Relaxed structures: Zn2Al3

In Zn2Al3, one Al atom in 21 (next to 6 Al and 6 Zn) was replaced by Ni or Ga. All runs used one cell of 35 atoms, in which the atoms and the lattice relaxed.

Zn2Al3 (P-3m1), relaxed in r2SCAN+SOC:
{"group": "P-3m1", "cell": {"a": 2.799, "c": 11.388}, "sites": [["Al", "1a", 0, 0, 0], ["Al", "2d", "1/3", "2/3", 0.3967], ["Zn", "2d", "1/3", "2/3", 0.8021]]}

Ni substituting for Al (next to 6 Al and 6 Zn) in Zn2Al3 (P-3m1), 1 in 21, relaxed in r2SCAN:
{"group": "P-3", "cell": {"a": 7.358, "c": 11.34}, "sites": [["Al", "2d", "1/3", "2/3", 0.6033], ["Al", "6g", 0.048, 0.239, 0.6047], ["Al", "6g", 0.0955, 0.4752, 0.3944], ["Al", "6g", 0.1398, 0.7202, 0.9989], ["Ni", "1a", 0, 0, 0], ["Zn", "2d", "1/3", "2/3", 0.1926], ["Zn", "6g", 0.049, 0.2304, 0.1927], ["Zn", "6g", 0.0942, 0.4832, 0.8044]]}

Ni substituting for Al (next to 6 Al and 6 Zn) in Zn2Al3 (P-3m1), 1 in 21, relaxed in PBEsol:
{"group": "P-3", "cell": {"a": 7.289, "c": 11.633}, "sites": [["Al", "2d", "1/3", "2/3", 0.6049], ["Al", "6g", 0.0478, 0.2387, 0.6083], ["Al", "6g", 0.0955, 0.475, 0.3926], ["Al", "6g", 0.1397, 0.72, 0.999], ["Ni", "1a", 0, 0, 0], ["Zn", "2d", "1/3", "2/3", 0.1913], ["Zn", "6g", 0.0488, 0.2302, 0.1894], ["Zn", "6g", 0.0939, 0.4832, 0.8054]]}

Ni substituting for Al (next to 6 Al and 6 Zn) in Zn2Al3 (P-3m1), 1 in 21, relaxed in r2SCAN+SOC:
{"group": "P-3", "cell": {"a": 7.36, "c": 11.339}, "sites": [["Al", "2d", "1/3", "2/3", 0.6032], ["Al", "6g", 0.0481, 0.8091, 0.6048], ["Al", "6g", 0.0955, 0.6204, 0.3943], ["Al", "6g", 0.1398, 0.4195, 0.999], ["Ni", "1a", 0, 0, 0], ["Zn", "2d", "1/3", "2/3", 0.1926], ["Zn", "6g", 0.049, 0.8188, 0.1925], ["Zn", "6g", 0.0941, 0.6108, 0.8045]]}

Ga substituting for Al (next to 6 Al and 6 Zn) in Zn2Al3 (P-3m1), 1 in 21, relaxed in r2SCAN:
{"group": "P-3", "cell": {"a": 7.34, "c": 11.637}, "sites": [["Al", "2d", "1/3", "2/3", 0.6047], ["Al", "6g", 0.0477, 0.2381, 0.6037], ["Al", "6g", 0.0953, 0.4768, 0.397], ["Al", "6g", 0.143, 0.7145, 0.0003], ["Ga", "1a", 0, 0, 0], ["Zn", "2d", "1/3", "2/3", 0.1971], ["Zn", "6g", 0.048, 0.2406, 0.1993], ["Zn", "6g", 0.0954, 0.4747, 0.8034]]}

Ga substituting for Al (next to 6 Al and 6 Zn) in Zn2Al3 (P-3m1), 1 in 21, relaxed in PBEsol:
{"group": "P-3", "cell": {"a": 7.341, "c": 11.685}, "sites": [["Al", "2d", "1/3", "2/3", 0.6064], ["Al", "6g", 0.0477, 0.8098, 0.6054], ["Al", "6g", 0.0953, 0.6185, 0.3954], ["Al", "6g", 0.143, 0.4284, 0.0003], ["Ga", "1a", 0, 0, 0], ["Zn", "2d", "1/3", "2/3", 0.1961], ["Zn", "6g", 0.048, 0.8077, 0.1979], ["Zn", "6g", 0.0954, 0.6207, 0.8044]]}

Ga substituting for Al (next to 6 Al and 6 Zn) in Zn2Al3 (P-3m1), 1 in 21, relaxed in r2SCAN+SOC:
{"group": "P-3", "cell": {"a": 7.342, "c": 11.627}, "sites": [["Al", "2d", "1/3", "2/3", 0.6047], ["Al", "6g", 0.0477, 0.8096, 0.6037], ["Al", "6g", 0.0953, 0.6184, 0.397], ["Al", "6g", 0.1429, 0.4285, 0.0003], ["Ga", "1a", 0, 0, 0], ["Zn", "2d", "1/3", "2/3", 0.1972], ["Zn", "6g", 0.048, 0.8075, 0.1993], ["Zn", "6g", 0.0954, 0.6208, 0.8033]]}
